Relaxed structures: Au3Cu7Ga4

One point defect at a time was put into Au3Cu7Ga4: Ga vacancy (next to 3 Au and 7 Cu); Ga vacancy (next to 4 Au and 6 Cu). The perfect cell has 28 atoms. Its lattice was held, and the atoms relaxed.

A neutral Ga vacancy (next to 3 Au and 7 Cu) in Au3Cu7Ga4 (P-1), 28-atom cell, relaxed in r2SCAN:
27
Lattice="6.1416 2.0415 0.0001 0.2237 2.0413 7.8119 0.0003 -8.1668 0.0005" pbc="T T T"
Cu 3.484 -6.126 0.613
Cu 4.962 -4.137 0.625
Cu 3.472 -2.051 0.575
Cu 0.365 -0.008 0.625
Cu 4.954 0.035 0.677
Au 1.021 -6.018 1.999
Ga 2.811 0.021 2.008
Ga 3.017 -4.134 2.113
Au 1.064 -2.143 2.053
Ga 5.361 -2.04 2.251
Cu 0.811 0.026 3.622
Cu 5.059 0.089 3.658
Cu 5.225 -4.083 3.847
Au 3.219 -2.073 3.893
Au 3.085 1.966 3.945
Cu 1.239 -4.152 4.022
Ga 1.043 -1.962 5.384
Ga 0.863 -6.144 5.732
Au 5.332 2.005 5.699
Ga 3.617 -4.072 5.84
Au 5.327 -1.941 5.758
Ga 3.51 -0.011 5.779
Cu 1.429 -4.106 7.088
Cu 2.871 -2.052 7.239
Cu 1.42 0.019 7.176
Cu 2.953 2.046 7.188
Cu 6.262 -0.004 7.655

A neutral Ga vacancy (next to 3 Au and 7 Cu) in Au3Cu7Ga4 (P-1), 28-atom cell, relaxed in PBEsol:
27
Lattice="6.107 2.0374 -0.0167 0.2011 2.0369 7.7463 0.0009 -8.1523 0.0012" pbc="T T T"
Cu 3.479 -6.118 0.611
Cu 4.941 -4.127 0.599
Cu 3.466 -2.05 0.552
Cu 0.344 -0.011 0.641
Cu 4.931 0.026 0.671
Au 1.026 -5.995 1.981
Au 1.072 -2.153 2.042
Ga 2.779 0.017 1.987
Ga 2.987 -4.115 2.071
Ga 5.328 -2.039 2.25
Cu 0.782 0.035 3.591
Cu 5.013 0.122 3.579
Cu 5.155 -4.119 3.768
Au 3.188 -2.056 3.862
Au 3.08 1.989 3.887
Cu 1.245 -4.148 4.008
Ga 0.996 -1.962 5.327
Ga 0.837 -6.143 5.661
Au 5.276 -1.934 5.681
Ga 3.451 -0.008 5.696
Au 5.274 1.986 5.661
Ga 3.583 -4.067 5.782
Cu 1.399 -4.115 7.027
Cu 1.392 0.027 7.118
Cu 2.914 2.04 7.124
Cu 2.833 -2.053 7.163
Cu 6.252 -0.008 7.612

A neutral Ga vacancy (next to 4 Au and 6 Cu) in Au3Cu7Ga4 (P-1), 28-atom cell, relaxed in r2SCAN:
27
Lattice="6.1416 2.0415 0.0001 0.2237 2.0413 7.8119 0.0003 -8.1668 0.0005" pbc="T T T"
Cu 2.058 -4.061 0.449
Cu 3.402 -6.116 0.584
Cu 4.957 0.003 0.682
Cu 4.801 -4.086 0.792
Cu 3.419 -2.034 0.777
Au 1.068 -6.046 2.033
Ga 2.776 0.044 1.985
Au 1.071 -2.096 2.052
Ga 5.42 2.05 2.129
Ga 5.473 -2.044 2.238
Au 3.295 -6.126 3.749
Cu 5.2 -4.133 3.8
Au 3.307 -1.913 3.816
Cu 1.523 -4.021 3.929
Cu 1.119 -0.025 3.909
Cu 5.269 0.042 3.874
Ga 1.227 -6.133 5.411
Au 5.463 -2.088 5.63
Ga 1.356 -2.026 5.59
Au 5.313 2.007 5.742
Ga 3.556 -4.042 5.781
Ga 3.679 -0.203 6.083
Cu 1.448 -4.112 7.142
Cu 1.409 0.042 7.126
Cu 2.965 2.01 7.21
Cu 5.934 -4.042 7.397
Cu 5.955 -0.067 7.467

A neutral Ga vacancy (next to 4 Au and 6 Cu) in Au3Cu7Ga4 (P-1), 28-atom cell, relaxed in PBEsol:
27
Lattice="6.107 2.0374 -0.0167 0.2011 2.0369 7.7463 0.0009 -8.1523 0.0012" pbc="T T T"
Cu 2.025 -4.072 0.496
Cu 3.376 -6.108 0.644
Cu 3.392 -2.043 0.705
Cu 4.919 0.006 0.662
Cu 4.786 -4.082 0.77
Ga 2.723 0.016 1.931
Au 1.074 -2.098 2.017
Au 1.03 -6.051 2.101
Ga 5.425 2.043 2.117
Ga 5.441 -2.035 2.192
Cu 5.011 -4.105 3.722
Au 3.276 1.965 3.712
Cu 1.607 -4.02 3.843
Au 3.293 -1.902 3.768
Cu 5.255 0.054 3.815
Cu 1.161 -0.078 3.933
Ga 1.175 -6.1 5.319
Ga 1.339 -2.075 5.547
Au 5.463 -2.062 5.529
Au 5.258 2.056 5.663
Ga 3.539 -3.965 5.829
Ga 3.63 -0.155 5.93
Cu 1.38 0.022 7.038
Cu 2.918 2.018 7.118
Cu 1.393 -4.116 7.153
Cu 5.884 -4.036 7.318
Cu 5.882 -0.053 7.367
